Na2ThPbSeS3 (Pm)

This crystal was modelled from K2ThSnSe4 (P2/m) by replacing 75% of the Se by S in an ordered pattern, then replacing Sn by Pb, then replacing K by Na.

Method
Structure relaxed by r2SCAN in a DFT program. Relaxed separately: the hybrid HSE06 and PBEsol.

Computing times, on virtual CPUs of a shared AMD EPYC server
Method | k-points | One run
r2SCAN | 4×6×3 | 74 s on 1 CPU
PBEsol | 4×6×3 | 42 s on 1 CPU
r2SCAN+SOC | 4×6×3 | 1.7 min on 2 CPUs
HSE06 | 2×4×2 | 92 s on 1 CPU
r2SCANh+SOC | 2×4×2 | 2.5 min on 8 CPUs
One run is the wall time to compute the 8-atom cell from scratch, at fixed geometry with those k-points, plus any analysis of its bands, orbitals and charges, which differs between methods. Semilocal runs correct the energies, forces and stresses of HSE06 and r2SCANh+SOC for a coarse k-mesh, and a single run's time leaves them out.

Spin-orbit coupling is left out of the properties listed below, though the crystal holds Pb and Th. The formation energy's elemental references include the S8 molecule. The HSE06 k-mesh is coarse, which can put its gap about 0.05 eV off.

Structure
The crystal is monoclinic (Pm). Its primitive cell in JSON:
{"lattice_angstrom": [[7.344, 0.0, -0.0277], [0.0, 4.2171, 0.0], [-2.3867, 0.0, 6.6908]], "species": ["Na", "Na", "S", "S", "S", "Se", "Pb", "Th"], "fractional": [[0.007, 0.0, 0.9999], [0.4896, 0.5, 0.9965], [0.2284, 0.0, 0.7354], [0.2361, 0.5, 0.2702], [0.7714, 0.5, 0.7358], [0.7582, 0.0, 0.2516], [0.504, 0.0, 0.505], [0.0054, 0.5, 0.5056]]}

Properties
Band gap (eV): r2SCAN gives 2.07, HSE06 gives 2.39, PBEsol gives 1.66
Formation energy (eV/atom): r2SCAN gives −1.571, HSE06 gives −1.469, PBEsol gives −1.334
Volume per atom (Å³): r2SCAN gives 25.87, HSE06 gives 25.92, PBEsol gives 25.18
Mean static permittivity: r2SCAN gives 21.1, PBEsol gives 20.2
Bulk modulus (GPa): HSE06 gives 38, PBEsol gives 39
Harmonic-mean electron mass (m_e): r2SCAN gives 0.937, HSE06 gives 0.773, PBEsol gives 0.856

In r2SCAN the gap is indirect; the conduction edge is mainly Th d.

Stability
At 0 K, r2SCAN finds no imaginary vibration at the zone centre.